Relaxed structures: Ga2B2N3P

In Ga2B2N3P, every P atom was replaced by As or Sb. Each began in the structure of Ga2B2N3P, and the atoms and the lattice relaxed within its symmetry.

Ga2B2N3P (Pmm2), unstable to distortion according to a learned potential, relaxed in rev-vdW-DF2 (VASP):
{"group": "Pmm2", "cell": {"a": 3.053, "b": 6.707, "c": 5.334}, "sites": [["B", "1b", 0, 0.5, 0.4629], ["B", "1d", 0.5, 0.5, 0.045], ["Ga", "1a", 0, 0, 0.1594], ["Ga", "1c", 0.5, 0, 0.6601], ["N", "1a", 0, 0, 0.8283], ["N", "1b", 0, 0.5, 0.1795], ["N", "1c", 0.5, 0, 0.3275], ["P", "1d", 0.5, 0.5, 0.6706]]}
